Relaxed structures: SiO2

Biaxial strain was applied to SiO2 in the (100) plane. Positive strain is tensile. The atoms and the rest of the lattice relaxed, so that the only stress is the imposed one.

SiO2 (Ama2), relaxed in PBEsol (VASP):
{"group": "Ama2", "cell": {"a": 8.356, "b": 8.86, "c": 5.028}, "sites": [["O", "4a", 0, 0, 0.4013], ["O", "4b", 0.25, 0.1582, 0.5764], ["O", "8c", 0.0402, 0.2826, 0.2522], ["Si", "8c", 0.0626, 0.1648, 0.4955]]}

SiO2 (Ama2), relaxed in WC (Quantum ESPRESSO):
{"group": "Ama2", "cell": {"a": 8.352, "b": 8.848, "c": 5.019}, "sites": [["O", "4a", 0, 0, 0.3978], ["O", "4b", 0.25, 0.1577, 0.5789], ["O", "8c", 0.0414, 0.2838, 0.2526], ["Si", "8c", 0.0627, 0.1647, 0.4955]]}

SiO2 (Ama2), -2% biaxial strain in the (100) plane, relaxed in PBEsol (VASP):
{"group": "Ama2", "cell": {"a": 8.381, "b": 8.683, "c": 4.927}, "sites": [["O", "4a", 0, 0, 0.3803], ["O", "4b", 0.25, 0.1548, 0.5792], ["O", "8c", 0.0412, 0.2928, 0.2611], ["Si", "8c", 0.0635, 0.164, 0.4956]]}

SiO2 (Ama2), -1% biaxial strain in the (100) plane, relaxed in PBEsol (VASP):
{"group": "Ama2", "cell": {"a": 8.366, "b": 8.771, "c": 4.978}, "sites": [["O", "4a", 0, 0, 0.6097], ["O", "4b", 0.25, 0.3436, 0.9219], ["O", "8c", 0.0409, 0.2121, 0.2433], ["Si", "8c", 0.0631, 0.3356, 0.0045]]}

SiO2 (Ama2), +1% biaxial strain in the (100) plane, relaxed in PBEsol (VASP):
{"group": "Ama2", "cell": {"a": 8.347, "b": 8.948, "c": 5.078}, "sites": [["O", "4a", 0, 0, 0.5866], ["O", "4b", 0.25, 0.3399, 0.9259], ["O", "8c", 0.0392, 0.2232, 0.2527], ["Si", "8c", 0.0622, 0.3348, 0.0046]]}

SiO2 (Ama2), +2% biaxial strain in the (100) plane, relaxed in PBEsol (VASP):
{"group": "Ama2", "cell": {"a": 8.345, "b": 9.037, "c": 5.129}, "sites": [["O", "4a", 0, 0, 0.4282], ["O", "4b", 0.25, 0.1623, 0.571], ["O", "8c", 0.0378, 0.2699, 0.2415], ["Si", "8c", 0.0618, 0.1656, 0.4954]]}

SiO2 (Ama2), +2% biaxial strain in the (100) plane, relaxed in WC (Quantum ESPRESSO):
{"group": "Ama2", "cell": {"a": 8.339, "b": 9.025, "c": 5.119}, "sites": [["O", "4a", 0, 0, 0.4238], ["O", "4b", 0.25, 0.1618, 0.5744], ["O", "8c", 0.0395, 0.2715, 0.242], ["Si", "8c", 0.0618, 0.1656, 0.4954]]}

SiO2 (Ama2), +2% biaxial strain in the (100) plane, other dimensions held, relaxed in PBEsol (VASP):
{"group": "Ama2", "cell": {"a": 8.356, "b": 9.037, "c": 5.129}, "sites": [["O", "4a", 0, 0, 0.4283], ["O", "4b", 0.25, 0.1622, 0.5701], ["O", "8c", 0.0373, 0.2701, 0.2419], ["Si", "8c", 0.0619, 0.1656, 0.4954]]}
